Relaxed structures: CdZnO2

In CdZnO2, a fraction x of the Cd atoms was replaced by Mg. Every composition used one cell of 12 atoms with 3 of these sites, and the atoms and the lattice relaxed.

CdZnO2 (P3m1), relaxed in PBE (our DFT code):
{"group": "P3m1", "cell": {"a": 3.433, "c": 5.681}, "sites": [["Cd", "1b", "1/3", "2/3", 0.9913], ["O", "1a", 0, 0, 0.1514], ["O", "1b", "1/3", "2/3", 0.5995], ["Zn", "1a", 0, 0, 0.4972]]}

CdZnO2 (P3m1), relaxed in r2SCAN+D3(BJ)-ATM (our DFT code):
{"group": "P3m1", "cell": {"a": 3.37, "c": 5.616}, "sites": [["Cd", "1b", "1/3", "2/3", 0.0104], ["O", "1a", 0, 0, 0.8467], ["O", "1b", "1/3", "2/3", 0.4009], ["Zn", "1a", 0, 0, 0.5026]]}

CdZnO2 (P3m1), relaxed in LDA (CP2K):
{"group": "P3m1", "cell": {"a": 3.336, "c": 5.606}, "sites": [["Cd", "1b", "1/3", "2/3", 0.0124], ["O", "1a", 0, 0, 0.8447], ["O", "1b", "1/3", "2/3", 0.401], ["Zn", "1a", 0, 0, 0.5025]]}

MgCd2Zn3O6 (P31m), relaxed in PBE (our DFT code):
{"group": "P31m", "cell": {"a": 5.889, "c": 5.474}, "sites": [["Cd", "2b", "1/3", "2/3", 0.9995], ["Mg", "1a", 0, 0, 0.0001], ["O", "1a", 0, 0, 0.6325], ["O", "2b", "1/3", "2/3", 0.59], ["O", "3c", 0, 0.3058, 0.1369], ["Zn", "3c", 0, 0.3253, 0.4986]]}

MgCd2Zn3O6 (P31m), relaxed in r2SCAN+D3(BJ)-ATM (our DFT code):
{"group": "P31m", "cell": {"a": 5.801, "c": 5.382}, "sites": [["Cd", "2b", "1/3", "2/3", 0.0008], ["Mg", "1a", 0, 0, 0.9996], ["O", "1a", 0, 0, 0.3676], ["O", "2b", "1/3", "2/3", 0.4121], ["O", "3c", 0, 0.3054, 0.8625], ["Zn", "3c", 0, 0.3251, 0.5005]]}

MgCd2Zn3O6 (P31m), relaxed in LDA (CP2K):
{"group": "P31m", "cell": {"a": 5.749, "c": 5.392}, "sites": [["Cd", "2b", "1/3", "2/3", 0.9959], ["Mg", "1a", 0, 0, 0.9997], ["O", "1a", 0, 0, 0.6304], ["O", "2b", "1/3", "2/3", 0.5887], ["O", "3c", 0, 0.6925, 0.1406], ["Zn", "3c", 0, 0.6744, 0.499]]}

Mg2CdZn3O6 (P31m), relaxed in PBE (our DFT code):
{"group": "P31m", "cell": {"a": 5.806, "c": 5.315}, "sites": [["Cd", "1a", 0, 0, 0.991], ["Mg", "2b", "1/3", "2/3", 0.9972], ["O", "1a", 0, 0, 0.4176], ["O", "2b", "1/3", "2/3", 0.3745], ["O", "3c", 0, 0.3636, 0.8759], ["Zn", "3c", 0, 0.3417, 0.5007]]}

Mg2CdZn3O6 (P31m), relaxed in r2SCAN+D3(BJ)-ATM (our DFT code):
{"group": "P31m", "cell": {"a": 5.727, "c": 5.215}, "sites": [["Cd", "1a", 0, 0, 0.99], ["Mg", "2b", "1/3", "2/3", 0.997], ["O", "1a", 0, 0, 0.4202], ["O", "2b", "1/3", "2/3", 0.3756], ["O", "3c", 0, 0.3642, 0.876], ["Zn", "3c", 0, 0.3418, 0.4994]]}

MgZnO2 (P3m1), relaxed in r2SCAN+D3(BJ)-ATM (our DFT code):
{"group": "P3m1", "cell": {"a": 3.254, "c": 5.111}, "sites": [["Mg", "1b", "1/3", "2/3", 0.0063], ["O", "1a", 0, 0, 0.1137], ["O", "1b", "1/3", "2/3", 0.6191], ["Zn", "1a", 0, 0, 0.5003]]}

MgZnO2 (P3m1), relaxed in LDA (CP2K):
{"group": "P3m1", "cell": {"a": 3.251, "c": 5.085}, "sites": [["Mg", "1b", "1/3", "2/3", 0.0077], ["O", "1a", 0, 0, 0.1148], ["O", "1b", "1/3", "2/3", 0.6163], ["Zn", "1a", 0, 0, 0.5005]]}
